Relaxed structures: W3Mo5N8

The amount of S in W3Mo5N8 was varied, by putting it in place of one N atom (site 4 of 4) in cells of 48 and 16 atoms. In each cell the atoms and the lattice relaxed.

S substituting for N (site 4 of 4) in W3Mo5N8 (P-6m2), 4.17% S, relaxed in r2SCAN (VASP):
{"group": "P31m", "cell": {"a": 4.959, "c": 23.139}, "sites": [["Mo", "3c", 0, 0.3313, 0.6267], ["Mo", "3c", 0, 0.3333, 0.7498], ["Mo", "3c", 0, 0.3337, 0.2487], ["Mo", "3c", 0, 0.3515, 0.3719], ["Mo", "3c", 0, 0.3516, 0.5043], ["N", "1a", 0, 0, 0.0582], ["N", "1a", 0, 0, 0.5632], ["N", "1a", 0, 0, 0.9403], ["N", "2b", "1/3", "2/3", 0.0582], ["N", "2b", "1/3", "2/3", 0.4424], ["N", "2b", "1/3", "2/3", 0.5652], ["N", "2b", "1/3", "2/3", 0.9403], ["N", "3c", 0, 0.6663, 0.6913], ["N", "3c", 0, 0.6664, 0.1879], ["N", "3c", 0, 0.667, 0.8108], ["N", "3c", 0, 0.6697, 0.3074], ["S", "1a", 0, 0, 0.4372], ["W", "3c", 0, 0.3328, 0.8734], ["W", "3c", 0, 0.3332, 0.9992], ["W", "3c", 0, 0.3336, 0.125]]}

S substituting for N (site 4 of 4) in W3Mo5N8 (P-6m2), 4.17% S, relaxed in PBEsol (VASP):
{"group": "P31m", "cell": {"a": 4.935, "c": 22.928}, "sites": [["Mo", "3c", 0, 0.3317, 0.6267], ["Mo", "3c", 0, 0.3334, 0.7497], ["Mo", "3c", 0, 0.3336, 0.2488], ["Mo", "3c", 0, 0.3507, 0.3718], ["Mo", "3c", 0, 0.3524, 0.5042], ["N", "1a", 0, 0, 0.0589], ["N", "1a", 0, 0, 0.5639], ["N", "1a", 0, 0, 0.9396], ["N", "2b", "1/3", "2/3", 0.059], ["N", "2b", "1/3", "2/3", 0.4413], ["N", "2b", "1/3", "2/3", 0.5655], ["N", "2b", "1/3", "2/3", 0.9396], ["N", "3c", 0, 0.6663, 0.6909], ["N", "3c", 0, 0.6663, 0.1877], ["N", "3c", 0, 0.667, 0.811], ["N", "3c", 0, 0.6704, 0.3079], ["S", "1a", 0, 0, 0.4375], ["W", "3c", 0, 0.333, 0.8736], ["W", "3c", 0, 0.3332, 0.9993], ["W", "3c", 0, 0.3336, 0.1249]]}

S substituting for N (site 4 of 4) in W3Mo5N8 (P-6m2), 12.5% S, relaxed in r2SCAN (VASP):
16
Lattice="0 2.4892 1.4371 0 -2.4892 1.4371 23.6611 0 0" pbc="T T T"
W 0.05 0 0
W 2.957 0 0
Mo 5.814 0 0
Mo 8.658 0 0
Mo 11.471 0 0
Mo 15.143 0 0
Mo 17.954 0 0
W 20.809 0 0
N 1.41 -0.83 1.437
N 10.076 -0.83 1.437
S 13.28 -0.83 1.437
N 22.346 -0.83 1.437
N 4.399 0.83 1.437
N 7.163 0.83 1.437
N 16.578 0.83 1.437
N 19.349 0.83 1.437

S substituting for N (site 4 of 4) in W3Mo5N8 (P-6m2), 12.5% S, relaxed in PBEsol (VASP):
16
Lattice="0 2.4755 1.4292 0 -2.4755 1.4292 23.4677 0 0" pbc="T T T"
W 0.05 0 0
W 2.929 0 0
Mo 5.765 0 0
Mo 8.582 0 0
Mo 11.373 0 0
Mo 15.024 0 0
Mo 17.811 0 0
W 20.644 0 0
N 1.416 -0.825 1.429
N 9.983 -0.825 1.429
S 13.177 -0.825 1.429
N 22.146 -0.825 1.429
N 4.359 0.825 1.429
N 7.112 0.825 1.429
N 16.438 0.825 1.429
N 19.199 0.825 1.429
